Crystal record: Cd4PbS4Se (R3m)

This crystal was derived from Cd4ZnS4Se (R3m; itself made from CdS by substitution) by replacing Zn by Pb.

Method
r2SCAN: meta-GGA DFT (our DFT code), gave the structure
HSE06: hybrid DFT (VASP), at the r2SCAN geometry
PBEsol: plane-wave DFT (our DFT code), relaxed for itself

Computing times, on virtual CPUs of a shared AMD EPYC server
Method | k-points | One run
r2SCAN (our DFT code) | 7×7×7 | 2.2 min on 1 CPU
PBEsol (our DFT code) | 7×7×7 | 85 s on 1 CPU
HISS (our DFT code) | 4×4×4 | 90 s on 4 CPUs
HSE06 (VASP) | 4×4×4 | not given
One run is the wall time to compute the 10-atom cell from scratch, at fixed geometry with those k-points, plus any analysis of its bands, orbitals and charges, which differs between methods.

A machine-learned potential finds that this structure, once disturbed, distorts and gains at least 34 meV per atom. Spin-orbit coupling is left out of the properties listed below, though the crystal holds Pb. The formation energy's elemental references include the S8 molecule.

Structure
data_Cd4PbS4Se
_symmetry_space_group_name_H-M 'R3m'
_symmetry_Int_Tables_number 160
_cell_length_a 4.194
_cell_length_b 4.194
_cell_length_c 54.452
_cell_angle_alpha 90
_cell_angle_beta 90
_cell_angle_gamma 120
loop_
_atom_site_label
_atom_site_fract_x
_atom_site_fract_y
_atom_site_fract_z
S1 0 0 0.0495
S2 0 0 0.4445
S3 0 0 0.2589
S4 0 0 0.6546
Pb1 0 0 0.203
Se1 0 0 0.8414
Cd1 0 0 0.002
Cd2 0 0 0.397
Cd3 0 0 0.7918
Cd4 0 0 0.6073

Properties
Property | Method and value
Band gap (eV) | r2SCAN gives 1.47, HSE06 gives 1.93, PBEsol gives 1.01
Formation energy (eV/atom) | r2SCAN gives −0.724, PBEsol gives −0.546
Volume per atom (Å³) | r2SCAN gives 27.66, PBEsol gives 26.90
Harmonic-mean electron mass (m_e) | r2SCAN gives 0.217, PBEsol gives 0.179

In r2SCAN the gap is indirect; the valence edge is mainly S p and Se p; the conduction edge is mainly Cd s and S s.

Stability
At 0 K, PBEsol finds a vibration that is very soft or unstable.